Crystal record: LaYTa2O8 (P1)

LaYTa2O8 was built from YTaO4 (P21; itself made from HfO2 by substitution) by replacing 50% of the Y by La in an ordered pattern.

How was it computed?
Quantum ESPRESSO relaxed the cell in PBE, with SPMS 1.0 norm-conserving PBE pseudopotentials, cutoffs of 80 Ry for the orbitals and 320 Ry for the density, and Gaussian smearing of 0.02 eV. That geometry also served for G0W0@PBE (VASP) and r2SCAN (VASP).

Computing times, on virtual CPUs of a shared server
Method | k-points | One run
PBE (Quantum ESPRESSO) | 5×5×5 | 5.9 min on 8 CPUs
r2SCAN (VASP) | 5×5×5 | not given
HSE06@PBE (GPAW) | 3×3×3 | not given
G0W0@PBE (VASP) | 2×2×2 | not given
One run is the wall time to compute the 12-atom cell from scratch, at fixed geometry with those k-points, plus any analysis of its bands, orbitals and charges, which differs between methods.

The G0W0@PBE gap is rough, as its k-mesh is coarse.

Where are the atoms?
The crystal is triclinic (P1). Its primitive cell in POSCAR format:
LaYTa2O8
1.0
0.5947 -5.2106 0.0098
0.0674 -0.0006 5.2443
-5.5009 -0.1306 -0.0699
O La Y Ta
8 1 1 2
Direct
0.5053 0.7765 0.7752
0.5211 0.2561 0.2236
0.5542 0.2886 0.7942
0.4459 0.7896 0.1981
0.0299 0.2912 0.0626
0.9842 0.7812 0.9465
0.837 0.6112 0.3907
0.1335 0.0876 0.6107
0.2581 0.5077 0.4783
0.7261 0.003 0.5213
0.7202 0.5561 0.039
0.2845 0.051 0.9598

What does the calculation predict?
Property | PBE | G0W0@PBE | r2SCAN
Band gap (eV) | 3.00 | 4.28 | 3.37
Formation energy (eV/atom) | −3.119 | n/a | n/a
Volume per atom (Å³) | 12.56 | n/a | n/a
Harmonic-mean electron mass (m_e) | 1.259 | n/a | 1.259
Harmonic-mean hole mass (m_e) | 2.14 | n/a | 2.07

In PBE the gap is indirect; the valence edge is mainly O p; the conduction edge is mainly Ta d. The machine-learned potential MACE-MPA-0 has no result, as it relaxes the crystal to another structure.